Computed properties of PdAuAg2Ga6 (P2)

PdAuAg2Ga6 was derived from PdAuAg2Sn6 (P2; itself made from AuSn4 by substitution) by replacing Sn by Ga.

Structure relaxed by r2SCAN in the program VASP. Relaxed separately: PBEsol (GPAW) and the machine-learned potential MACE-MPA-0.

Computing times, on virtual CPUs of a shared Intel Xeon server
Method | k-points | One run
r2SCAN (VASP) | 6×5×6 | not given
PBEsol (GPAW) | 6×5×6 | 3.7 min on 2 CPUs
SCAN (GPAW) | 6×5×6 | 3.9 min on 6 CPUs
SCAN+rVV10 (VASP) | 6×5×6 | not given
MACE-MPA-0 | n/a | under 1 s on 1 CPU
One run is the wall time to compute the 10-atom cell from scratch, at fixed geometry with those k-points, plus any analysis of its bands, orbitals and charges, which differs between methods.

An atom moved by 0.8 Å as the cell relaxed, so its bonds may not be those that it was built with. The cell's proportions changed by 70% as it relaxed. A machine-learned potential finds that this structure, once disturbed, distorts and gains at least 19 meV per atom. Optical values are for the mean permittivity over polarisations, from direct transitions, broadened by 0.1 eV or more, and lack excitons, local fields and phonons. They have a k-mesh of their own (8×8×8), which can leave them a few per cent off. Free electrons have Gaussian fillings of 0.2 eV here, and an assumed damping of 0.1 eV. In tests on known metals, the reflectance of orange or red light was typically 5 points off, but up to 30 in coloured ones such as copper and gold. In tests on known crystals, the index and extinction at 193 nm were typically 0.1 off, and at times 0.6. The density of states is a broadened average over interpolated bands, and can be 20% or more from the value at the Fermi level itself.

data_PdAuAg2Ga6
_symmetry_space_group_name_H-M 'P2'
_symmetry_Int_Tables_number 3
_cell_length_a 5.239
_cell_length_b 5.57
_cell_length_c 6.118
_cell_angle_alpha 90
_cell_angle_beta 94.31
_cell_angle_gamma 90
loop_
_atom_site_label
_atom_site_fract_x
_atom_site_fract_y
_atom_site_fract_z
Pd1 0.5 0.4302 0
Ag1 0.1745 0.6986 0.6887
Ga1 0.3277 0.7927 0.2138
Ga2 0.678 0.1593 0.3108
Ga3 0.1944 0.3457 0.3172
Au1 0 0.0772 0

Formation energy (eV/atom): r2SCAN gives −0.090, PBEsol gives −0.141, MACE-MPA-0 gives −0.139
Volume per atom (Å³): r2SCAN gives 17.80, PBEsol gives 17.53, MACE-MPA-0 gives 18.53
Reflectance at 589 nm (%): r2SCAN gives 72.8, PBEsol gives 75.1
Refractive index at 589 nm: r2SCAN gives 2.38, PBEsol gives 2.17
Extinction coefficient at 193 nm: r2SCAN gives 1.85, PBEsol gives 1.88
Bulk modulus (GPa): MACE-MPA-0 gives 63
Density of states at E_F (states/eV per atom): r2SCAN gives 0.31, PBEsol gives 0.34

It has no band gap in r2SCAN.

At 0 K, MACE-MPA-0 finds a vibration that is very soft or unstable.